Relaxed structures: NaRhS2

Films of NaRhS2 were cut with (10-10) or (11-20) faces. Each has the bulk's composition, and bare surfaces. Indices refer to the conventional cell of the ordered crystal (P-3m1). The in-plane lattice was held at the bulk's, and all atoms relaxed.

NaRhS2 (P-3m1), relaxed in BEEF-vdW (VASP):
{"group": "P-3m1", "cell": {"a": 3.638, "c": 6.366}, "sites": [["Na", "1a", 0, 0, 0], ["Rh", "1b", 0, 0, 0.5], ["S", "2d", "1/3", "2/3", 0.6901]]}

The (10-10) surface of NaRhS2 (P-3m1), 9.3 Å film, relaxed in HSE06 (our DFT code):
12
Lattice="3.5846 0 0 0 6.3591 0 0 0 21.29" pbc="T T F"
S 0 4.482 6.677
Na 1.792 0.095 7.351
Rh 1.792 3.342 7.64
S 0 2.001 8.545
S 1.792 4.353 9.646
Na 0 0 10.645
Rh 0 3.18 10.645
S 1.792 2.006 11.644
S 0 4.358 12.745
Rh 1.792 3.017 13.65
Na 1.792 6.264 13.939
S 0 1.878 14.613

The (10-10) surface of NaRhS2 (P-3m1), 9.3 Å film, relaxed in PBEsol (our DFT code):
12
Lattice="3.5896 0 0 0 6.2869 0 0 0 21.29" pbc="T T F"
S 0 4.379 6.646
Na 1.795 0.104 7.306
Rh 1.795 3.302 7.624
S 0 1.99 8.528
S 1.795 4.293 9.653
Na 0 0 10.645
Rh 0 3.143 10.645
S 1.795 1.994 11.637
S 0 4.297 12.762
Rh 1.795 2.985 13.666
Na 1.795 6.183 13.984
S 0 1.908 14.644

The (10-10) surface of NaRhS2 (P-3m1), 9.3 Å film, relaxed in r2SCAN (our DFT code):
12
Lattice="3.6002 0 0 0 6.335 0 0 0 21.29" pbc="T T F"
S 0 4.437 6.637
Na 1.8 0.088 7.331
Rh 1.8 3.324 7.62
S 0 1.964 8.533
S 1.8 4.348 9.64
Na 0 0 10.645
Rh 0 3.168 10.645
S 1.8 1.987 11.65
S 0 4.371 12.757
Rh 1.8 3.011 13.67
Na 1.8 6.247 13.959
S 0 1.898 14.653

The (10-10) surface of NaRhS2 (P-3m1), 9.3 Å film, relaxed in BEEF-vdW (VASP):
12
Lattice="3.638 0 0 0 6.366 0 0 0 21.29" pbc="T T F"
S 0 4.442 6.571
Na 1.819 0.091 7.274
Rh 1.819 3.334 7.576
S 0 1.966 8.509
S 1.819 4.368 9.626
Na 0 0 10.645
Rh 0 3.183 10.645
S 1.819 1.998 11.664
S 0 4.4 12.781
Rh 1.819 3.032 13.714
Na 1.819 6.275 14.016
S 0 1.924 14.719

The (11-20) surface of NaRhS2 (P-3m1), 10.8 Å film, relaxed in HSE06 (our DFT code):
24
Lattice="6.3591 0 0 0 6.2087 0 0 0 21.9741" pbc="T T F"
Na 0 3.104 6.445
S 1.964 1.141 6.545
S 4.395 5.068 6.545
Rh 3.18 3.104 6.707
Na 0 0 8.065
Rh 3.18 0 8.298
S 4.319 2.043 8.311
S 2.04 4.165 8.311
S 1.975 1.038 10.095
Na 0 3.104 10.093
Rh 3.18 3.104 10.108
S 4.384 5.17 10.095
Na 0 0 11.881
Rh 3.18 0 11.866
S 4.384 2.066 11.879
S 1.975 4.143 11.879
S 2.04 1.061 13.663
Rh 3.18 3.104 13.676
S 4.319 5.148 13.663
Na 0 3.104 13.909
Rh 3.18 0 15.267
S 4.395 1.963 15.429
S 1.964 4.245 15.429
Na 0 0 15.53

The (11-20) surface of NaRhS2 (P-3m1), 10.8 Å film, relaxed in PBEsol (our DFT code):
24
Lattice="6.2869 0 0 0 6.2175 0 0 0 21.9741" pbc="T T F"
Na 0 3.109 6.405
S 1.979 1.14 6.534
S 4.307 5.077 6.534
Rh 3.143 3.109 6.711
Na 0 0 8.076
Rh 3.143 0 8.299
S 4.268 2.035 8.322
S 2.019 4.183 8.322
S 1.961 1.043 10.093
Na 0 3.109 10.094
Rh 3.143 3.109 10.102
S 4.326 5.174 10.093
Na 0 0 11.88
Rh 3.143 0 11.873
S 4.326 2.065 11.881
S 1.961 4.152 11.881
S 2.019 1.074 13.652
Rh 3.143 3.109 13.675
S 4.268 5.144 13.652
Na 0 3.109 13.899
Rh 3.143 0 15.263
S 4.307 1.968 15.44
S 1.979 4.249 15.44
Na 0 0 15.569

The (11-20) surface of NaRhS2 (P-3m1), 10.8 Å film, relaxed in r2SCAN (our DFT code):
24
Lattice="6.335 0 0 0 6.2358 0 0 0 21.9741" pbc="T T F"
Na 0 3.118 6.402
S 1.954 1.149 6.522
S 4.381 5.087 6.522
Rh 3.168 3.118 6.7
Na 0 0 8.077
Rh 3.168 0 8.284
S 4.324 2.045 8.305
S 2.011 4.191 8.305
S 1.949 1.045 10.091
Na 0 3.118 10.087
Rh 3.168 3.118 10.102
S 4.386 5.191 10.091
Na 0 0 11.887
Rh 3.168 0 11.873
S 4.386 2.073 11.883
S 1.949 4.163 11.883
S 2.011 1.073 13.669
Rh 3.168 3.118 13.69
S 4.324 5.163 13.669
Na 0 3.118 13.897
Rh 3.168 0 15.274
S 4.381 1.969 15.452
S 1.954 4.267 15.452
Na 0 0 15.572

The (11-20) surface of NaRhS2 (P-3m1), 10.8 Å film, relaxed in BEEF-vdW (VASP):
24
Lattice="6.366 0 0 0 6.3012 0 0 0 21.9741" pbc="T T F"
Na 0 3.151 6.357
S 1.968 1.16 6.455
S 4.398 5.141 6.455
Rh 3.183 3.151 6.641
Na 0 0 8.023
Rh 3.183 0 8.247
S 4.346 2.065 8.274
S 2.02 4.236 8.274
S 1.955 1.056 10.079
Na 0 3.151 10.091
Rh 3.183 3.151 10.091
S 4.411 5.246 10.079
Na 0 0 11.883
Rh 3.183 0 11.884
S 4.411 2.095 11.895
S 1.955 4.206 11.895
S 2.02 1.085 13.7
Rh 3.183 3.151 13.727
S 4.346 5.216 13.7
Na 0 3.151 13.951
Rh 3.183 0 15.333
S 4.398 1.99 15.519
S 1.968 4.311 15.519
Na 0 0 15.617
